Crystal record: TaNbAsP (Pmm2)

This crystal was built from Nb2AsP (Imm2; itself made from NbP by substitution) by making a 1 + 1 superlattice of Nb and Ta (100) planes ({100} on the underlying tetragonal axes).

PBE: plane-wave DFT (GPAW), gave the structure
PET-OMat-S: machine-learned potential, relaxed for itself

Computing times, on virtual CPUs of a shared server
Method | k-points | One run
PBE (GPAW) | 10×10×3 | 4 min on 2 CPUs
r2SCAN (GPAW) | 10×10×3 | 4 min on 8 CPUs
PET-OMat-S | n/a | under 1 s on 1 CPU
One run is the wall time to compute the 8-atom cell from scratch, at fixed geometry with those k-points, plus any analysis of its bands, orbitals and charges, which differs between methods.

The density of states is a broadened average over interpolated bands, and can be 20% or more from the value at the Fermi level itself. The formation energy's elemental references include orthorhombic P.

data_TaNbAsP
_symmetry_space_group_name_H-M 'Pmm2'
_symmetry_Int_Tables_number 25
_cell_length_a 3.381
_cell_length_b 3.426
_cell_length_c 11.596
_cell_angle_alpha 90
_cell_angle_beta 90
_cell_angle_gamma 90
loop_
_atom_site_label
_atom_site_fract_x
_atom_site_fract_y
_atom_site_fract_z
P1 0 0 0.0827
P2 0.5 0.5 0.5821
As1 0 0.5 0.3326
As2 0.5 0 0.8332
Ta1 0 0 0.5045
Nb1 0.5 0.5 0.0048
Ta2 0 0.5 0.7446
Nb2 0.5 0 0.2459

Formation energy (eV/atom): PBE gives −0.805, PET-OMat-S gives −0.767
Volume per atom (Å³): PBE gives 16.79, PET-OMat-S gives 16.88
Bulk modulus (GPa): PET-OMat-S gives 181
Density of states within 0.4 eV of E_F (states/eV per atom): PBE gives 0.25

It has no band gap in PBE, and the states at the Fermi level are mainly Nb d and Ta d.

At 0 K, PET-OMat-S finds no imaginary vibration in a supercell of 32 atoms.